Ba2Mg2SeS3 (Pmm2)

This crystal was built from BaMgS2 (Pmmn) by replacing 25% of the S by Se in an ordered pattern.

The geometry is from HSE06 (our DFT code, 420 eV cutoff) under symmetry constraints. Values from r2SCAN (our DFT code) and the machine-learned potential PET-MAD-S 1.6 follow a separate relaxation.

Computing times, on virtual CPUs of a shared AMD EPYC server
Method | k-points | One run
HSE06 (our DFT code) | 6×5×3 | 83 s on 2 CPUs
r2SCAN (our DFT code) | 6×5×3 | 61 s on 1 CPU
DD-r2SCANH (VASP) | 3×3×2 | not given
PET-MAD-S 1.6 | n/a | under 1 s on 1 CPU
One run is the wall time to compute the 8-atom cell from scratch, at fixed geometry with those k-points, plus any analysis of its bands, orbitals and charges, which differs between methods. One run of DD-r2SCANH (VASP) leaves out the run for its permittivity.

The formation energy's elemental references include the S8 molecule.

data_Ba2Mg2SeS3
_symmetry_space_group_name_H-M 'Pmm2'
_symmetry_Int_Tables_number 25
_cell_length_a 4.275
_cell_length_b 5.083
_cell_length_c 9.626
_cell_angle_alpha 90
_cell_angle_beta 90
_cell_angle_gamma 90
loop_
_atom_site_label
_atom_site_fract_x
_atom_site_fract_y
_atom_site_fract_z
Mg1 0 0 0.5796
Mg2 0.5 0.5 0.4125
Se1 0 0 0.8492
S1 0.5 0.5 0.1555
S2 0 0.5 0.5571
S3 0.5 0 0.4385
Ba1 0 0 0.1801
Ba2 0.5 0.5 0.8275

At 0 K, HSE06 finds no imaginary vibration at the zone centre. Its HSE06 energy of mixing from BaMgS2 and BaMgSe2 in the Pmmn structure is −10 meV/atom.

Property | HSE06 | r2SCAN | PET-MAD-S 1.6
Band gap (eV) | 3.05 | 2.59 | n/a
Formation energy (eV/atom) | −1.919 | −2.028 | −2.055
Volume per atom (Å³) | 26.14 | 26.28 | 26.29
Bulk modulus (GPa) | n/a | n/a | 50
Harmonic-mean electron mass (m_e) | n/a | 0.475 | n/a
Harmonic-mean hole mass (m_e) | n/a | 0.66 | n/a

In HSE06 the gap is nearly direct.